Relaxed structures: Mo3VS8

In Mo3VS8, every V atom was replaced by Nb, Ta or Pt. Each began in the structure of Mo3VS8, and the atoms and the lattice relaxed within its symmetry.

Mo3TaS8 (P-6m2), held on the lattice of Mo3VS8, relaxed in PBE+D3(BJ) (GPAW):
{"group": "P-6m2", "cell": {"a": 3.148, "c": 23.865}, "sites": [["Mo", "1f", "2/3", "1/3", 0.5], ["Mo", "2h", "1/3", "2/3", 0.2507], ["S", "2h", "1/3", "2/3", 0.0679], ["S", "2h", "1/3", "2/3", 0.4345], ["S", "2i", "2/3", "1/3", 0.1852], ["S", "2i", "2/3", "1/3", 0.3162], ["Ta", "1e", "2/3", "1/3", 0]]}
